Relaxed structures: PdPb2

The outermost plane of Pb on both faces of a (100) film of PdPb2 was replaced by Ge, In or Sn. The film has 24 atoms in its cell. They relaxed, at the in-plane lattice that an earlier step gave it.

A (100) film of PdPb2, about 14 Å thick, relaxed in PBEsol:
24
Lattice="6.8753 0 0 0 5.8163 0 0 0 25.5582" pbc="T T F"
Pb 1.561 0 6.518
Pb 5.315 2.908 6.518
Pd 3.438 1.454 7.964
Pd 3.438 4.362 7.964
Pb 5.884 0 8.5
Pb 0.991 2.908 8.5
Pb 2.19 0 10.034
Pb 4.685 2.908 10.034
Pd 0 1.454 11.08
Pd 0 4.362 11.08
Pb 4.576 0 12.128
Pb 2.299 2.908 12.128
Pb 1.138 0 13.43
Pb 5.737 2.908 13.43
Pd 3.438 1.454 14.478
Pd 3.438 4.362 14.478
Pb 5.628 0 15.524
Pb 1.248 2.908 15.524
Pb 2.446 0 17.058
Pb 4.429 2.908 17.058
Pd 0 1.454 17.595
Pd 0 4.362 17.595
Pb 4.998 0 19.041
Pb 1.877 2.908 19.041

A (100) film of PdPb2, about 14 Å thick, with Ge for the outermost Pb, relaxed in PBEsol:
24
Lattice="6.8753 0 0 0 5.8163 0 0 0 25.5234" pbc="T T F"
Ge 1.679 0 6.885
Ge 5.196 2.908 6.885
Pd 3.438 1.454 7.839
Pd 3.438 4.362 7.839
Pb 5.911 0 8.412
Pb 0.965 2.908 8.412
Pb 2.199 0 10.021
Pb 4.676 2.908 10.021
Pd 0 1.454 11.106
Pd 0 4.362 11.106
Pb 4.56 0 12.072
Pb 2.315 2.908 12.072
Pb 1.123 0 13.451
Pb 5.753 2.908 13.451
Pd 3.438 1.454 14.417
Pd 3.438 4.362 14.417
Pb 5.637 0 15.502
Pb 1.239 2.908 15.502
Pb 2.473 0 17.112
Pb 4.402 2.908 17.112
Pd 0 1.454 17.684
Pd 0 4.362 17.684
Ge 5.117 0 18.639
Ge 1.759 2.908 18.639

A (100) film of PdPb2, about 14 Å thick, with In for the outermost Pb, relaxed in PBEsol:
24
Lattice="6.8753 0 0 0 5.8163 0 0 0 25.5234" pbc="T T F"
In 1.573 0 6.588
In 5.302 2.908 6.588
Pd 3.438 1.454 7.933
Pd 3.438 4.362 7.933
Pb 5.858 0 8.499
Pb 1.017 2.908 8.499
Pb 2.238 0 10.038
Pb 4.637 2.908 10.038
Pd 0 1.454 11.006
Pd 0 4.362 11.006
Pb 4.591 0 12.113
Pb 2.285 2.908 12.113
Pb 1.153 0 13.41
Pb 5.722 2.908 13.41
Pd 3.438 1.454 14.517
Pd 3.438 4.362 14.517
Pb 5.676 0 15.485
Pb 1.199 2.908 15.485
Pb 2.421 0 17.025
Pb 4.455 2.908 17.025
Pd 0 1.454 17.591
Pd 0 4.362 17.591
In 5.011 0 18.936
In 1.864 2.908 18.936

A (100) film of PdPb2, about 14 Å thick, with Sn for the outermost Pb, relaxed in PBEsol:
24
Lattice="6.8753 0 0 0 5.8163 0 0 0 25.5234" pbc="T T F"
Sn 1.584 0 6.621
Sn 5.291 2.908 6.621
Pd 3.438 1.454 7.89
Pd 3.438 4.362 7.89
Pb 5.886 0 8.471
Pb 0.989 2.908 8.471
Pb 2.213 0 10.018
Pb 4.662 2.908 10.018
Pd 0 1.454 11.051
Pd 0 4.362 11.051
Pb 4.575 0 12.112
Pb 2.3 2.908 12.112
Pb 1.137 0 13.411
Pb 5.738 2.908 13.411
Pd 3.438 1.454 14.472
Pd 3.438 4.362 14.472
Pb 5.651 0 15.505
Pb 1.225 2.908 15.505
Pb 2.449 0 17.052
Pb 4.427 2.908 17.052
Pd 0 1.454 17.633
Pd 0 4.362 17.633
Sn 5.022 0 18.902
Sn 1.853 2.908 18.902
